Relaxed structures from a DFT study of Ti on Sc's site in Sc2O3 (Ia-3)

They can include metastable forms and reference structures, such as a clean host or a free molecule. Learned potentials proposed many of the starting structures, and made any amorphous part.

A periodic cell (O48Sc31Ti, charge +1), relaxed in r2SCAN:
80
Lattice="0 0 -9.8336 0 9.8336 0 9.8336 0 0" pbc="T T T"
Ti 0.002 0.007 -9.832
Sc 7.375 2.087 -9.829
Sc 2.465 2.818 -9.806
O 8.511 8.589 -9.005
O 3.543 1.297 -8.902
O 6.322 3.623 -8.902
O 1.389 6.237 -8.9
O 9.009 1.318 -8.595
O 5.855 6.318 -8.555
O 0.932 3.544 -8.538
O 3.944 8.443 -8.55
O 1.239 9.005 -8.517
O 6.237 0.934 -8.445
O 3.626 3.983 -8.438
O 8.544 5.888 -8.447
Sc 4.93 2.466 -7.728
Sc 0.006 7.378 -7.75
Sc 2.816 0.025 -7.372
Sc 2.107 4.932 -7.369
Sc 7.025 4.927 -7.377
Sc 7.744 9.821 -7.381
Sc 0.028 2.466 -7.016
Sc 4.907 7.375 -7.031
O 1.297 0.933 -6.292
O 8.551 3.977 -6.322
O 3.623 5.861 -6.307
O 6.211 8.898 -6.327
O 3.981 1.395 -6.21
O 5.859 3.53 -6.212
O 0.933 6.323 -6.213
O 8.898 8.441 -6.238
O 8.442 1.288 -5.894
O 1.396 3.627 -5.853
O 6.303 6.208 -5.862
O 3.514 8.552 -5.86
Sc 4.916 -0.001 -4.918
Sc 9.832 0 -4.921
Sc 2.466 2.107 -4.905
Sc 7.373 2.807 -4.929
Sc 4.914 4.916 -4.919
Sc 9.831 4.918 -4.919
Sc 2.458 7.027 -4.91
Sc 7.366 7.724 -4.933
O 6.318 1.282 -3.979
O 3.526 3.624 -3.977
O 8.434 6.205 -3.984
O 1.389 8.546 -3.949
O 0.934 1.39 -3.597
O 8.898 3.508 -3.624
O 3.973 6.303 -3.628
O 5.852 8.436 -3.63
O 3.62 0.935 -3.513
O 6.207 3.972 -3.532
O 1.28 5.856 -3.517
O 8.536 8.899 -3.544
Sc 4.923 2.459 -2.81
Sc 9.806 7.369 -2.818
Sc 2.085 0.005 -2.457
Sc 2.807 4.908 -2.462
Sc 7.723 4.902 -2.47
Sc 7.017 9.807 -2.467
Sc 9.822 2.456 -2.09
Sc 4.901 7.367 -2.112
O 1.287 3.942 -1.393
O 6.205 5.851 -1.401
O 3.597 8.9 -1.393
O 8.589 0.831 -1.323
O 5.886 1.392 -1.29
O 3.975 3.514 -1.284
O 8.897 6.29 -1.299
O 0.831 8.512 -1.246
O 8.44 3.596 -0.937
O 3.507 6.212 -0.938
O 6.291 8.536 -0.939
O 1.318 1.242 -0.826
Sc 4.915 4.918 -0.004
Sc 9.832 4.915 -0.003
Sc 7.368 7.018 -0.029
Sc 2.453 7.745 -0.014
Sc 4.916 9.832 -0.003

A periodic cell (O48Sc31Ti, charge -1, atomic moments summing to 1.7 μB), relaxed in r2SCAN:
80
Lattice="0 0 -9.8336 0 9.8336 0 9.8336 0 0" pbc="T T T"
Sc 2.433 7.747 -9.832
O 3.53 1.29 -8.896
O 6.307 3.624 -8.9
O 1.396 6.192 -8.898
O 8.434 8.541 -8.883
O 8.873 1.412 -8.539
O 0.936 3.53 -8.545
O 5.857 6.309 -8.548
O 3.986 8.445 -8.545
O 6.199 0.933 -8.44
O 3.629 3.974 -8.441
O 8.541 5.849 -8.444
O 1.302 8.844 -8.404
Sc 4.921 2.453 -7.731
Sc 0 7.387 -7.736
Sc 2.105 4.917 -7.382
Sc 7.026 4.91 -7.387
Sc 2.786 9.83 -7.393
Sc 7.743 9.831 -7.397
Sc 9.831 2.441 -7.047
Sc 4.919 7.38 -7.031
O 1.288 0.941 -6.302
O 8.544 3.976 -6.311
O 3.629 5.857 -6.313
O 6.207 8.895 -6.312
O 3.975 1.394 -6.206
O 5.855 3.523 -6.205
O 0.937 6.305 -6.207
O 8.894 8.435 -6.2
O 8.441 1.288 -5.856
O 1.393 3.628 -5.86
O 6.31 6.201 -5.86
O 3.525 8.545 -5.859
Sc -0.001 -0.001 -4.918
Sc 4.916 0.001 -4.919
Sc 2.456 2.107 -4.917
Sc 7.38 2.804 -4.916
Sc -0.001 4.917 -4.918
Sc 4.916 4.916 -4.92
Sc 2.452 7.028 -4.923
Sc 7.375 7.726 -4.921
O 6.306 1.289 -3.981
O 3.523 3.632 -3.979
O 8.436 6.205 -3.979
O 1.392 8.544 -3.983
O 0.937 1.399 -3.639
O 8.893 3.528 -3.632
O 3.976 6.309 -3.633
O 5.855 8.439 -3.633
O 3.623 0.938 -3.527
O 6.202 3.976 -3.526
O 1.289 5.858 -3.527
O 8.54 8.893 -3.537
Sc 4.913 2.451 -2.807
Sc 9.832 7.393 -2.794
Sc 2.804 4.921 -2.452
Sc 7.727 4.916 -2.456
Sc 2.087 0.004 -2.443
Sc 7.042 0.003 -2.444
Sc 9.83 2.444 -2.1
Sc 4.911 7.381 -2.107
O 8.529 0.986 -1.434
O 1.289 3.984 -1.393
O 6.202 5.859 -1.398
O 3.63 8.899 -1.4
O 5.843 1.388 -1.292
O 3.974 3.525 -1.29
O 8.897 6.302 -1.294
O 0.955 8.423 -1.299
O 1.4 1.294 -0.958
O 8.435 3.641 -0.94
O 3.525 6.207 -0.939
O 6.301 8.542 -0.941
Ti 0 0 -0.003
Sc 4.914 -0.001 -0.003
Sc 7.399 2.086 -0.007
Sc 2.439 2.791 -0.001
Sc 4.917 4.917 -0.002
Sc 9.831 4.916 -0.002
Sc 7.394 7.04 -0.004

A periodic cell (O48Sc31Ti, atomic moments summing to 0.9 μB), relaxed in r2SCAN:
80
Lattice="0 0 -9.8336 0 9.8336 0 9.8336 0 0" pbc="T T T"
Sc 7.379 2.1 -9.829
Sc 2.444 2.805 -9.826
O 3.525 1.293 -8.905
O 6.309 3.631 -8.898
O 1.389 6.214 -8.9
O 8.466 8.57 -8.917
O 8.913 1.364 -8.57
O 5.851 6.322 -8.551
O 0.928 3.534 -8.546
O 3.961 8.444 -8.549
O 1.26 8.92 -8.479
O 6.204 0.938 -8.441
O 3.621 3.982 -8.442
O 8.54 5.872 -8.446
Sc 4.913 2.463 -7.733
Sc 0.001 7.385 -7.74
Sc 2.797 0.011 -7.391
Sc 2.101 4.923 -7.376
Sc 7.018 4.927 -7.38
Sc 7.731 9.83 -7.385
Sc 0.004 2.449 -7.036
Sc 4.907 7.382 -7.027
O 1.286 0.933 -6.308
O 8.542 3.981 -6.321
O 3.622 5.86 -6.311
O 6.201 8.899 -6.316
O 3.972 1.395 -6.214
O 5.85 3.529 -6.211
O 0.933 6.318 -6.209
O 8.893 8.441 -6.212
O 8.437 1.292 -5.869
O 1.391 3.63 -5.857
O 6.304 6.212 -5.857
O 3.511 8.551 -5.859
Sc 4.911 0.003 -4.918
Sc 9.828 0.003 -4.921
Sc 2.455 2.108 -4.918
Sc 7.372 2.813 -4.925
Sc 4.912 4.92 -4.919
Sc 9.83 4.92 -4.92
Sc 2.453 7.027 -4.913
Sc 7.369 7.734 -4.921
O 6.313 1.289 -3.98
O 3.52 3.629 -3.983
O 8.435 6.212 -3.981
O 1.387 8.548 -3.969
O 0.932 1.397 -3.626
O 8.892 3.522 -3.63
O 3.975 6.311 -3.628
O 5.852 8.445 -3.627
O 3.623 0.943 -3.523
O 6.203 3.981 -3.528
O 1.282 5.858 -3.519
O 8.54 8.906 -3.531
Sc 4.917 2.46 -2.814
Sc 9.821 7.389 -2.803
Sc 2.095 0.008 -2.455
Sc 2.807 4.913 -2.46
Sc 7.724 4.917 -2.464
Sc 7.029 9.829 -2.449
Sc 9.823 2.454 -2.099
Sc 4.911 7.377 -2.108
O 8.565 0.921 -1.361
O 1.284 3.967 -1.395
O 6.205 5.858 -1.398
O 3.621 8.902 -1.397
O 5.862 1.395 -1.292
O 3.974 3.518 -1.289
O 8.896 6.307 -1.293
O 0.916 8.475 -1.271
O 1.358 1.268 -0.919
O 8.435 3.627 -0.939
O 3.515 6.21 -0.943
O 6.3 8.548 -0.935
Ti 0.003 0.004 -0.001
Sc 4.912 0.004 -0.003
Sc 4.911 4.921 -0.004
Sc 9.83 4.921 -0.003
Sc 7.381 7.038 -0.013
Sc 2.448 7.738 -0.011

A periodic cell (O48Sc31Ti, charge +1), relaxed in r2SCAN:
80
Lattice="0 0 -9.8336 0 9.8336 0 9.8336 0 0" pbc="T T T"
Sc 2.466 7.741 -9.832
O 6.305 3.635 -8.894
O 1.39 6.234 -8.887
O 8.478 8.551 -8.897
O 3.442 1.222 -8.801
O 8.892 1.398 -8.547
O 0.928 3.54 -8.549
O 5.837 6.328 -8.549
O 3.951 8.502 -8.501
O 6.197 0.943 -8.442
O 3.623 3.959 -8.44
O 8.541 5.87 -8.433
O 1.371 8.972 -8.374
Sc 4.92 2.465 -7.724
Sc 0.004 7.374 -7.718
Ti 2.83 0.001 -7.38
Sc 2.105 4.917 -7.376
Sc 7.022 4.92 -7.378
Sc 7.731 9.831 -7.376
Sc 0.004 2.458 -7.036
Sc 4.921 7.37 -7.032
O 1.371 0.861 -6.38
O 3.952 1.329 -6.256
O 8.541 3.966 -6.324
O 3.622 5.878 -6.311
O 6.196 8.889 -6.312
O 5.838 3.508 -6.208
O 0.929 6.296 -6.204
O 8.893 8.433 -6.207
O 3.436 8.613 -5.959
O 8.476 1.282 -5.858
O 1.391 3.599 -5.866
O 6.304 6.201 -5.857
Sc 4.929 -0.001 -4.915
Sc 2.466 2.092 -4.926
Sc 7.379 2.803 -4.923
Sc 4.912 4.918 -4.916
Sc 9.828 4.905 -4.919
Sc 2.434 7.018 -4.918
Sc 7.376 7.72 -4.917
Sc 0.004 9.808 -4.92
O 6.306 1.282 -3.995
O 3.518 3.619 -3.988
O 8.443 6.203 -3.98
O 1.403 8.538 -3.97
O 0.943 1.39 -3.657
O 8.892 3.518 -3.634
O 3.969 6.318 -3.635
O 5.846 8.441 -3.632
O 3.631 0.929 -3.541
O 6.204 3.973 -3.53
O 1.288 5.85 -3.532
O 8.551 8.897 -3.529
Sc 4.914 2.46 -2.816
Sc 0 7.37 -2.801
Sc 2.112 0 -2.46
Sc 7.027 0.001 -2.461
Sc 2.809 4.916 -2.46
Sc 7.722 4.915 -2.461
Sc 9.831 2.464 -2.12
Sc 4.914 7.373 -2.106
O 8.55 0.939 -1.391
O 1.288 3.981 -1.39
O 6.203 5.857 -1.392
O 3.632 8.905 -1.38
O 5.847 1.394 -1.289
O 3.969 3.514 -1.286
O 8.89 6.315 -1.288
O 0.943 8.444 -1.264
O 1.403 1.298 -0.95
O 8.442 3.63 -0.941
O 3.518 6.215 -0.934
O 6.306 8.554 -0.93
Sc 0.007 0.026 -0.002
Sc 4.927 0.004 -0.004
Sc 7.375 2.116 -0.002
Sc 2.435 2.818 0
Sc 4.912 4.916 -0.006
Sc 9.828 4.928 -0.004
Sc 7.378 7.032 -0.001

A periodic cell (O48Sc31Ti, charge -1, atomic moments summing to 1.7 μB), relaxed in r2SCAN:
80
Lattice="0 0 -9.8336 0 9.8336 0 9.8336 0 0" pbc="T T T"
Sc 0.005 0.003 -9.827
Sc 2.466 2.804 -9.829
Sc 0 4.918 -9.832
Sc 4.913 4.922 -9.83
Sc 7.373 7.024 -9.832
Sc 2.459 7.749 -9.813
Sc 4.897 9.829 -9.805
O 3.528 1.299 -8.928
O 6.306 3.628 -8.899
O 1.397 6.208 -8.896
O 8.44 8.547 -8.9
O 8.889 1.399 -8.552
O 0.936 3.527 -8.55
O 4.002 8.399 -8.573
O 5.862 6.308 -8.545
O 6.212 0.936 -8.441
O 3.626 3.986 -8.44
O 8.548 5.858 -8.442
O 1.282 8.909 -8.437
Sc 4.898 2.436 -7.726
Sc 0.014 7.39 -7.728
Ti 2.815 0 -7.381
Sc 7.731 -0.001 -7.378
Sc 2.103 4.918 -7.378
Sc 7.022 4.917 -7.376
Sc 0.015 2.443 -7.027
Sc 4.896 7.397 -7.028
O 1.277 0.926 -6.313
O 8.547 3.978 -6.312
O 3.625 5.85 -6.314
O 6.212 8.895 -6.313
O 4.002 1.429 -6.185
O 5.859 3.53 -6.21
O 0.935 6.308 -6.205
O 8.889 8.432 -6.202
O 8.438 1.286 -5.856
O 1.395 3.626 -5.859
O 6.307 6.205 -5.855
O 3.519 8.543 -5.834
Sc 4.9 0.005 -4.949
Sc 2.459 2.084 -4.944
Sc 7.371 2.808 -4.924
Sc 0.001 4.916 -4.92
Sc 4.912 4.913 -4.926
Sc 2.467 7.032 -4.926
Sc 7.366 7.727 -4.918
Sc 0.007 9.83 -4.926
O 6.312 1.291 -3.978
O 3.519 3.627 -3.981
O 8.438 6.203 -3.98
O 1.389 8.541 -3.972
O 0.93 1.39 -3.629
O 8.892 3.524 -3.631
O 3.981 6.306 -3.629
O 5.853 8.442 -3.628
O 3.626 0.937 -3.524
O 6.205 3.979 -3.527
O 1.286 5.855 -3.524
O 8.541 8.893 -3.526
Sc 4.912 2.453 -2.816
Sc -0.001 7.379 -2.813
Sc 2.102 0.003 -2.46
Sc 7.015 0.001 -2.459
Sc 2.807 4.915 -2.461
Sc 7.726 4.917 -2.46
Sc 0 2.456 -2.108
Sc 4.912 7.381 -2.105
O 8.542 0.941 -1.396
O 1.285 3.981 -1.397
O 6.204 5.853 -1.394
O 3.625 8.898 -1.4
O 5.855 1.393 -1.293
O 3.982 3.527 -1.293
O 8.894 6.309 -1.291
O 0.931 8.446 -1.292
O 1.387 1.293 -0.946
O 8.437 3.63 -0.942
O 3.518 6.207 -0.942
O 6.312 8.54 -0.943
Sc 7.367 2.107 -0.002

A periodic cell (O48Sc31Ti, atomic moments summing to 0.9 μB), relaxed in r2SCAN:
80
Lattice="0 0 -9.8336 0 9.8336 0 9.8336 0 0" pbc="T T T"
Sc 0.008 0 -9.818
Sc 7.368 2.102 -9.827
Sc 2.441 2.797 -9.821
Sc 4.909 4.908 -9.825
Sc 9.825 4.914 -9.828
Sc 7.371 7.022 -9.824
Sc 2.457 7.73 -9.815
Sc 4.903 9.82 -9.812
O 6.301 3.62 -8.888
O 1.389 6.202 -8.887
O 8.449 8.543 -8.889
O 3.454 1.25 -8.832
O 8.885 1.389 -8.539
O 0.929 3.524 -8.542
O 5.848 6.304 -8.54
O 3.98 8.43 -8.544
O 6.193 0.932 -8.437
O 3.621 3.958 -8.433
O 8.54 5.856 -8.433
O 1.316 8.9 -8.419
Sc 4.905 2.439 -7.705
Sc 0.008 7.377 -7.719
Sc 2.104 4.911 -7.371
Sc 7.02 4.91 -7.371
Ti 2.82 9.826 -7.366
Sc 7.721 9.827 -7.37
Sc 0.008 2.444 -7.022
Sc 4.902 7.38 -7.034
O 1.316 0.924 -6.322
O 8.539 3.965 -6.305
O 3.621 5.861 -6.307
O 6.193 8.885 -6.304
O 3.979 1.39 -6.195
O 5.847 3.519 -6.199
O 0.928 6.298 -6.199
O 8.885 8.43 -6.201
O 8.45 1.277 -5.852
O 1.39 3.62 -5.852
O 6.301 6.199 -5.853
O 3.452 8.573 -5.911
Sc 4.907 0.002 -4.927
Sc 2.457 2.092 -4.923
Sc 7.37 2.797 -4.917
Sc 4.909 4.914 -4.913
Sc 9.825 4.907 -4.912
Sc 2.442 7.021 -4.919
Sc 7.366 7.717 -4.912
Sc 0.007 9.82 -4.922
O 6.3 1.277 -3.979
O 3.518 3.623 -3.972
O 8.434 6.199 -3.971
O 1.39 8.534 -3.967
O 0.931 1.383 -3.63
O 8.885 3.515 -3.625
O 3.967 6.31 -3.627
O 5.84 8.438 -3.626
O 3.623 0.926 -3.523
O 6.199 3.968 -3.521
O 1.282 5.851 -3.523
O 8.54 8.89 -3.525
Sc 4.906 2.448 -2.807
Sc 9.825 7.371 -2.799
Sc 2.798 4.909 -2.454
Sc 7.717 4.911 -2.453
Sc 2.1 9.829 -2.454
Sc 7.017 9.826 -2.452
Sc 9.825 2.45 -2.108
Sc 4.905 7.371 -2.099
O 8.54 0.931 -1.384
O 1.281 3.97 -1.384
O 6.198 5.85 -1.385
O 3.62 8.894 -1.383
O 5.842 1.383 -1.281
O 3.966 3.51 -1.279
O 8.886 6.304 -1.282
O 0.932 8.438 -1.278
O 1.388 1.286 -0.94
O 8.433 3.622 -0.936
O 3.517 6.198 -0.935
O 6.297 8.541 -0.925

A periodic cell (O96Sc63Ti, charge +1), relaxed in r2SCAN:
160
Lattice="-9.8336 -9.8336 0 -9.8336 0 -9.8336 0 -9.8336 -9.8336" pbc="T T T"
O -11.152 -11.075 -18.836
O -13.807 -13.349 -18.383
O -16.042 -15.686 -18.27
Sc -12.639 -14.744 -17.208
Sc -11.923 -9.844 -17.212
Sc -14.752 -12.291 -16.856
Sc -9.808 -7.373 -16.85
O -13.453 -10.769 -16.153
O -16.041 -13.809 -16.14
O -10.772 -11.227 -16.07
O -8.538 -8.902 -16.137
O -15.686 -18.27 -16.042
O -13.81 -16.141 -16.041
O -18.27 -16.042 -15.686
O -13.359 -13.461 -15.692
O -11.228 -8.548 -15.724
Sc -12.292 -16.857 -14.752
Sc -12.294 -11.944 -14.755
Sc -14.749 -14.749 -14.749
Sc -17.209 -12.639 -14.743
Sc -9.83 -9.837 -14.749
Sc -7.371 -7.729 -14.739
O -13.349 -18.383 -13.806
O -16.141 -16.041 -13.809
O -11.23 -13.466 -13.812
O -8.445 -11.126 -13.812
O -13.354 -8.548 -13.815
O -10.769 -16.154 -13.453
O -15.692 -13.359 -13.461
O -13.813 -11.23 -13.465
O -8.899 -8.444 -13.463
O -10.771 -6.313 -13.465
O -13.461 -15.693 -13.359
O -8.548 -13.816 -13.354
O -11.123 -10.773 -13.369
O -6.202 -8.896 -13.353
O -18.383 -13.807 -13.348
Sc -14.744 -17.209 -12.639
Sc -9.836 -12.295 -12.642
Sc -16.857 -14.752 -12.291
Sc -11.944 -14.756 -12.293
Sc -2.815 -9.858 -12.293
Sc -12.642 -9.836 -12.294
Sc -7.727 -9.835 -12.29
Sc -11.939 -4.927 -12.296
Sc -9.844 -17.212 -11.922
Sc -14.755 -12.293 -11.943
Sc -4.927 -12.296 -11.938
Sc -9.831 -7.377 -11.939
O -8.548 -15.724 -11.227
O -13.466 -13.813 -11.23
O -16.071 -10.771 -11.227
O -6.204 -10.768 -11.223
O -11.122 -8.896 -11.228
O -8.541 -5.855 -11.222
O -11.074 -18.836 -11.15
O -10.774 -13.37 -11.122
O -18.836 -11.151 -11.075
O -8.896 -11.229 -11.122
O -13.812 -8.445 -11.125
O -3.944 -8.439 -11.118
O -5.851 -6.312 -11.118
O -10.766 -3.53 -11.128
O -11.227 -16.071 -10.771
O -16.153 -13.453 -10.768
O -6.313 -13.465 -10.77
O -13.37 -11.123 -10.773
O -3.53 -11.129 -10.766
O -8.437 -8.545 -10.77
O -11.223 -6.204 -10.768
Sc -12.293 -2.815 -9.857
Sc -7.373 -16.851 -9.808
Sc -9.837 -14.749 -9.83
Sc -12.295 -12.642 -9.835
Sc -17.213 -11.923 -9.844
Sc -7.377 -11.939 -9.831
Sc -14.749 -9.831 -9.836
Sc -9.833 -9.833 -9.833
Sc -4.918 -9.837 -9.83
Ti 0.001 -9.831 -9.831
Sc -12.29 -7.728 -9.834
Sc -2.455 -7.744 -9.823
Sc -7.372 -7.025 -9.831
Sc -9.831 -4.918 -9.836
Sc -4.917 -4.917 -9.833
O -8.444 -13.463 -8.898
O -11.229 -11.122 -8.896
O -16.137 -8.538 -8.901
O -6.297 -8.544 -8.893
O -13.354 -6.202 -8.896
O -3.514 -6.214 -8.898
O -8.441 -3.596 -8.894
O -0.827 -8.517 -8.593
O -8.902 -16.137 -8.538
O -13.816 -13.354 -8.548
O -15.724 -11.228 -8.548
O -5.854 -11.222 -8.541
O -10.771 -8.438 -8.544
O -8.893 -6.297 -8.544
O -8.594 -0.83 -8.517
O -11.126 -13.812 -8.444
O -8.545 -10.771 -8.438
O -13.463 -8.899 -8.443
O -3.595 -8.895 -8.44
O -6.201 -5.854 -8.436
O -11.119 -3.943 -8.438
Sc -9.835 -12.29 -7.727
Sc -14.74 -7.371 -7.728
Sc -4.911 -7.373 -7.723
Sc -9.824 -2.454 -7.744
Sc -7.729 -14.74 -7.37
Sc -16.851 -9.809 -7.373
Sc -11.939 -9.832 -7.376
Sc -7.025 -9.831 -7.372
Sc -7.724 -4.911 -7.373
Sc -2.81 -4.915 -7.375
Sc -9.831 -7.372 -7.024
Sc -4.924 -2.458 -7.028
O -13.465 -10.771 -6.313
O -8.544 -8.893 -6.296
O -11.119 -5.851 -6.312
O -1.283 -5.86 -6.317
O -6.206 -3.974 -6.307
O -8.896 -13.354 -6.201
O -10.768 -11.223 -6.203
O -5.854 -8.437 -6.201
O -3.975 -6.308 -6.205
O -8.899 -3.513 -6.213
O -6.313 -11.119 -5.851
O -11.222 -8.541 -5.854
O -8.437 -6.201 -5.853
O -3.526 -3.626 -5.857
O -6.318 -1.284 -5.86
Sc -12.296 -11.939 -4.926
Sc -9.836 -9.83 -4.917
Sc -4.917 -9.834 -4.916
Sc -7.373 -7.724 -4.91
Sc -2.458 -7.028 -4.923
Sc -9.833 -4.917 -4.916
Sc -4.917 -4.917 -4.917
Sc 0 -4.916 -4.916
Sc -7.375 -2.81 -4.914
Sc -4.917 0 -4.916
O -6.308 -6.206 -3.974
O -1.397 -3.625 -3.98
O -8.439 -11.119 -3.943
O -8.895 -8.441 -3.595
O -5.857 -3.526 -3.625
O -3.98 -1.397 -3.624
O -11.128 -10.765 -3.529
O -6.214 -8.898 -3.513
O -3.626 -5.858 -3.526
Sc -9.858 -12.293 -2.814
Sc -4.915 -7.376 -2.809
Sc -7.745 -9.825 -2.454
Sc -7.027 -4.924 -2.458
O -3.625 -3.981 -1.396
O -5.86 -6.318 -1.283
O -8.517 -8.594 -0.827
Sc -4.916 -4.917 0.001

A periodic cell (O96Sc63Ti, charge -1, atomic moments summing to 1.7 μB), relaxed in r2SCAN:
160
Lattice="-9.8336 -9.8336 0 -9.8336 0 -9.8336 0 -9.8336 -9.8336" pbc="T T T"
O -11.237 -11.13 -18.708
O -13.814 -13.355 -18.378
O -16.037 -15.686 -18.269
Sc -12.646 -14.75 -17.213
Sc -11.927 -9.834 -17.227
Sc -14.748 -12.29 -16.855
Sc -9.832 -7.392 -16.875
O -16.038 -13.811 -16.142
O -13.461 -10.772 -16.142
O -8.544 -8.894 -16.13
O -15.687 -18.269 -16.035
O -13.814 -16.142 -16.037
O -10.77 -11.227 -16.023
O -18.268 -16.034 -15.688
O -13.354 -13.461 -15.689
O -11.222 -8.544 -15.682
Sc -12.292 -11.936 -14.75
Sc -9.833 -9.834 -14.752
Sc -7.375 -7.725 -14.75
Sc -12.292 -16.854 -14.747
Sc -14.75 -14.748 -14.747
Sc -17.214 -12.642 -14.749
O -13.358 -18.376 -13.815
O -16.144 -16.035 -13.811
O -11.225 -13.457 -13.813
O -8.438 -11.125 -13.809
O -13.356 -8.546 -13.813
O -10.773 -16.136 -13.465
O -15.69 -13.351 -13.461
O -13.814 -11.225 -13.46
O -8.894 -8.44 -13.457
O -10.768 -6.312 -13.461
O -13.462 -15.689 -13.353
O -18.379 -13.812 -13.355
O -8.546 -13.813 -13.356
O -11.122 -10.77 -13.351
O -6.208 -8.899 -13.357
Sc -14.752 -17.213 -12.644
Sc -9.834 -12.291 -12.645
Sc -16.856 -14.744 -12.288
Sc -11.938 -14.746 -12.29
Sc -12.644 -9.834 -12.292
Sc -7.728 -9.836 -12.293
Sc -2.791 -9.83 -12.28
Sc -11.94 -4.917 -12.293
Sc -9.832 -17.218 -11.94
Sc -14.755 -12.287 -11.934
Sc -4.914 -12.291 -11.942
Sc -9.832 -7.377 -11.939
O -11.134 -18.676 -11.269
O -8.54 -15.674 -11.222
O -13.461 -13.81 -11.225
O -16.026 -10.764 -11.226
O -6.21 -10.775 -11.229
O -11.121 -8.897 -11.228
O -8.544 -5.86 -11.229
O -10.772 -13.346 -11.121
O -18.703 -11.252 -11.124
O -8.898 -11.228 -11.121
O -13.808 -8.438 -11.126
O -3.998 -8.45 -11.127
O -5.855 -6.309 -11.122
O -10.77 -3.536 -11.123
O -11.226 -16.016 -10.771
O -16.141 -13.46 -10.769
O -6.31 -13.459 -10.769
O -13.351 -11.12 -10.772
O -3.532 -11.124 -10.773
O -8.439 -8.548 -10.771
O -11.229 -6.211 -10.774
Sc -7.392 -16.871 -9.833
Sc -9.833 -14.748 -9.836
Sc -12.294 -12.643 -9.834
Sc -17.227 -11.926 -9.824
Sc -7.375 -11.938 -9.833
Sc -14.752 -9.832 -9.833
Sc -9.834 -9.834 -9.834
Sc -4.916 -9.835 -9.835
Sc -12.293 -7.729 -9.835
Sc -2.441 -7.741 -9.844
Sc -7.374 -7.024 -9.835
Sc -9.835 -4.919 -9.832
Sc -4.917 -4.917 -9.834
Sc -12.276 -2.796 -9.835
O -8.439 -13.455 -8.894
O -11.229 -11.119 -8.898
O -16.136 -8.543 -8.895
O -6.316 -8.547 -8.897
O -13.357 -6.207 -8.899
O -3.527 -6.207 -8.899
O -8.442 -3.651 -8.898
O -8.897 -16.13 -8.545
O -13.813 -13.357 -8.546
O -15.67 -11.218 -8.542
O -5.86 -11.229 -8.543
O -10.77 -8.439 -8.548
O -0.965 -8.415 -8.543
O -8.896 -6.321 -8.547
O -11.124 -13.807 -8.439
O -8.547 -10.77 -8.441
O -13.458 -8.892 -8.439
O -3.642 -8.903 -8.442
O -6.207 -5.857 -8.443
O -11.127 -3.993 -8.446
O -8.533 -0.991 -8.399
Sc -9.835 -12.29 -7.729
Sc -14.753 -7.376 -7.726
Sc -4.913 -7.379 -7.734
Sc -9.835 -2.449 -7.728
Sc -7.727 -14.75 -7.376
Sc -16.877 -9.837 -7.389
Sc -11.94 -9.831 -7.376
Sc -7.023 -9.833 -7.376
Sc -7.73 -4.92 -7.378
Sc -2.812 -4.923 -7.38
Sc -9.834 -7.376 -7.024
Sc -4.916 -2.454 -7.024
O -13.459 -10.768 -6.311
O -8.546 -8.896 -6.317
O -11.122 -5.854 -6.313
O -1.289 -5.855 -6.313
O -6.206 -3.979 -6.315
O -8.899 -13.355 -6.207
O -10.774 -11.227 -6.211
O -5.854 -8.442 -6.208
O -3.978 -6.315 -6.207
O -8.894 -3.531 -6.204
O -6.312 -11.121 -5.855
O -11.23 -8.542 -5.859
O -8.443 -6.21 -5.855
O -3.524 -3.632 -5.857
O -6.31 -1.291 -5.854
Sc -12.293 -11.942 -4.918
Sc -9.834 -9.833 -4.917
Sc -4.917 -9.833 -4.918
Sc -7.376 -7.731 -4.918
Sc -2.454 -7.025 -4.919
Sc -9.834 -4.917 -4.917
Sc -4.918 -4.919 -4.921
Sc 0 -4.917 -4.917
Sc -7.376 -2.812 -4.921
Sc -4.917 0 -4.917
O -8.445 -11.123 -3.986
O -6.314 -6.206 -3.98
O -1.4 -3.632 -3.98
O -8.897 -8.44 -3.645
O -5.854 -3.525 -3.631
O -3.981 -1.398 -3.633
O -11.124 -10.773 -3.538
O -6.207 -8.895 -3.526
O -3.63 -5.856 -3.526
Sc -9.836 -12.275 -2.793
Sc -4.92 -7.377 -2.813
Sc -7.022 -4.917 -2.455
Sc -7.74 -9.833 -2.441
O -3.631 -3.981 -1.399
O -5.854 -6.312 -1.29
O -8.43 -8.537 -0.961
Sc -4.917 -4.917 0
Ti 0 0 0
